Relaxed structures: Zr2VCo3

Films of Zr2VCo3 with (10-10) faces were cut to different thicknesses. Each has the bulk's composition, and bare surfaces. Indices refer to the conventional cell of the ordered crystal (P63/mmc). The in-plane lattice was held at the bulk's, and all atoms relaxed.

Zr2VCo3 (P63/mmc), relaxed in PBEsol:
{"group": "P6_3/mmc", "cell": {"a": 5.018, "c": 7.595}, "sites": [["Co", "6h", 0.1695, 0.3391, 0.75], ["V", "2a", 0, 0, 0], ["Zr", "4f", "1/3", "2/3", 0.0603]]}

The (10-10) surface of Zr2VCo3 (P63/mmc), 4.3 Å film, spin-polarized, relaxed in r2SCAN (doubtful):
12
Lattice="5.0725 0 0 0 7.5905 0 0 0 15.9473" pbc="T T F"
Co 2.536 1.898 6.375
Zr 0 0.254 6.46
Zr 0 3.541 6.46
Co 1.171 5.693 7.528
Co 3.901 5.693 7.528
V 2.536 0 7.974
V 2.536 3.795 7.974
Co 1.171 1.898 8.419
Co 3.901 1.898 8.419
Zr 0 4.049 9.487
Zr 0 7.336 9.487
Co 2.536 5.693 9.572

The (10-10) surface of Zr2VCo3 (P63/mmc), 4.3 Å film, spin-polarized, relaxed in PBEsol:
12
Lattice="5.018 0 0 0 7.5946 0 0 0 15.9473" pbc="T T F"
Zr 0 0.307 6.526
Co 2.509 1.899 6.498
Zr 0 3.49 6.526
Co 1.196 5.696 7.454
Co 3.822 5.696 7.454
V 2.509 0 7.974
V 2.509 3.797 7.974
Co 1.196 1.899 8.493
Co 3.822 1.899 8.493
Zr 0 4.105 9.421
Co 2.509 5.696 9.45
Zr 0 7.287 9.421

The (10-10) surface of Zr2VCo3 (P63/mmc), 8.7 Å film, relaxed in r2SCAN:
24
Lattice="5.0725 0 0 0 7.5905 0 0 0 20.2931" pbc="T T F"
Zr 0 0.315 6.497
Co 2.536 1.898 6.544
Zr 0 3.481 6.497
Co 1.241 5.693 7.374
Co 3.831 5.693 7.374
V 2.536 0.045 7.901
V 2.536 3.75 7.901
Co 1.22 1.898 8.645
Co 3.853 1.898 8.645
Zr 0 4.226 9.439
Zr 0 7.16 9.439
Co 2.536 5.693 9.465
Co 0 1.898 10.829
Zr 2.536 0.431 10.854
Zr 2.536 3.364 10.854
Co 1.316 5.693 11.648
Co 3.756 5.693 11.648
V 0 3.841 12.392
V 0 7.545 12.392
Co 1.295 1.898 12.919
Co 3.777 1.898 12.919
Co 0 5.693 13.75
Zr 2.536 4.11 13.796
Zr 2.536 7.276 13.796

The (10-10) surface of Zr2VCo3 (P63/mmc), 8.7 Å film, relaxed in PBEsol:
24
Lattice="5.018 0 0 0 7.5946 0 0 0 20.2931" pbc="T T F"
Zr 0 0.349 6.542
Zr 0 3.448 6.542
Co 2.509 1.899 6.575
Co 1.221 5.696 7.393
Co 3.797 5.696 7.393
V 2.509 0.036 7.928
V 2.509 3.761 7.928
Co 1.212 1.899 8.664
Co 3.806 1.899 8.664
Zr 0 4.237 9.445
Zr 0 7.155 9.445
Co 2.509 5.696 9.473
Zr 2.509 0.44 10.848
Co 0 1.899 10.82
Zr 2.509 3.358 10.848
Co 1.297 5.696 11.629
Co 3.721 5.696 11.629
V 0 3.833 12.365
V 0 7.558 12.365
Co 1.288 1.899 12.9
Co 3.73 1.899 12.9
Co 0 5.696 13.718
Zr 2.509 4.146 13.751
Zr 2.509 7.245 13.751

The (10-10) surface of Zr2VCo3 (P63/mmc), 13.0 Å film, relaxed in r2SCAN:
36
Lattice="5.0725 0 0 0 7.5905 0 0 0 24.6388" pbc="T T F"
Zr 0 0.312 6.47
Co 2.536 1.898 6.534
Zr 0 3.484 6.47
Co 1.243 5.693 7.335
Co 3.83 5.693 7.335
V 2.536 0.04 7.88
V 2.536 3.755 7.88
Co 1.23 1.898 8.644
Co 3.843 1.898 8.644
Zr 0 4.228 9.396
Co 2.536 5.693 9.438
Zr 0 7.157 9.396
Zr 2.536 0.443 10.833
Co 0 1.898 10.827
Zr 2.536 3.352 10.833
Co 1.293 5.693 11.608
Co 3.78 5.693 11.608
V 0 0 12.319
V 0 3.795 12.319
Co 1.293 1.898 13.031
Co 3.78 1.898 13.031
Zr 2.536 4.238 13.805
Co 0 5.693 13.812
Zr 2.536 7.147 13.805
Zr 0 0.433 15.243
Co 2.536 1.898 15.201
Zr 0 3.362 15.243
Co 1.23 5.693 15.995
Co 3.843 5.693 15.995
V 2.536 3.836 16.759
V 2.536 7.55 16.759
Co 1.243 1.898 17.304
Co 3.83 1.898 17.304
Co 2.536 5.693 18.105
Zr 0 4.107 18.169
Zr 0 7.279 18.169

The (10-10) surface of Zr2VCo3 (P63/mmc), 13.0 Å film, relaxed in PBEsol:
36
Lattice="5.018 0 0 0 7.5946 0 0 0 24.6388" pbc="T T F"
Zr 0 0.345 6.542
Zr 0 3.452 6.542
Co 2.509 1.899 6.592
Co 1.225 5.696 7.374
Co 3.793 5.696 7.374
V 2.509 0.029 7.931
V 2.509 3.768 7.931
Co 1.219 1.899 8.684
Co 3.799 1.899 8.684
Zr 0 4.241 9.428
Zr 0 7.151 9.428
Co 2.509 5.696 9.471
Zr 2.509 0.452 10.85
Co 0 1.899 10.834
Zr 2.509 3.345 10.85
Co 1.282 5.696 11.615
Co 3.736 5.696 11.615
V 0 0 12.319
V 0 3.797 12.319
Co 1.282 1.899 13.024
Co 3.736 1.899 13.024
Zr 2.509 4.249 13.789
Co 0 5.696 13.805
Zr 2.509 7.143 13.789
Zr 0 0.444 15.21
Co 2.509 1.899 15.168
Zr 0 3.353 15.21
Co 1.219 5.696 15.955
Co 3.799 5.696 15.955
V 2.509 3.827 16.708
V 2.509 7.565 16.708
Co 1.225 1.899 17.265
Co 3.793 1.899 17.265
Co 2.509 5.696 18.047
Zr 0 4.143 18.097
Zr 0 7.249 18.097
